Relaxed structures: Pb4SSeTe2

Superlattices of Pb4SSeTe2 and Sn4SSeTe2 were built with (0001) interfaces. Each has n planes of Pb and then n of Sn, and n was varied. Each stands free: its atoms and lattice relaxed, so the two kinds of layer share one in-plane lattice. The two pure crystals are given unstrained, in the same structure.

Pb4SSeTe2 (R-3m), relaxed in PBEsol (VASP):
{"group": "R-3m", "cell": {"a": 4.399, "c": 43.045}, "sites": [["Pb", "6c", 0, 0, 0.1302], ["Pb", "6c", 0, 0, 0.373], ["S", "3b", 0, 0, 0.5], ["Se", "3a", 0, 0, 0], ["Te", "6c", 0, 0, 0.2484]]}

Sn2Pb2SSeTe2 (R3m), 2 + 2 superlattice, relaxed in PBEsol (VASP):
{"group": "R3m", "cell": {"a": 4.347, "c": 42.481}, "sites": [["Pb", "3a", 0, 0, 0.6281], ["Pb", "3a", 0, 0, 0.8686], ["S", "3a", 0, 0, 0.4975], ["Se", "3a", 0, 0, 0.0024], ["Sn", "3a", 0, 0, 0.1293], ["Sn", "3a", 0, 0, 0.3742], ["Te", "3a", 0, 0, 0.2483], ["Te", "3a", 0, 0, 0.7517]]}

Sn2Pb2SSeTe2 (R-3m), 4 + 4 superlattice, relaxed in PBEsol (VASP):
{"group": "R-3m", "cell": {"a": 4.347, "c": 84.9}, "sites": [["Pb", "6c", 0, 0, 0.1854], ["Pb", "6c", 0, 0, 0.4348], ["S", "3a", 0, 0, 0], ["S", "3b", 0, 0, 0.5], ["Se", "6c", 0, 0, 0.2525], ["Sn", "6c", 0, 0, 0.0617], ["Sn", "6c", 0, 0, 0.3159], ["Te", "6c", 0, 0, 0.1246], ["Te", "6c", 0, 0, 0.3728]]}

Sn4SSeTe2 (R-3m), relaxed in PBEsol (VASP):
{"group": "R-3m", "cell": {"a": 4.298, "c": 41.769}, "sites": [["S", "3b", 0, 0, 0.5], ["Se", "3a", 0, 0, 0], ["Sn", "6c", 0, 0, 0.1306], ["Sn", "6c", 0, 0, 0.373], ["Te", "6c", 0, 0, 0.2481]]}
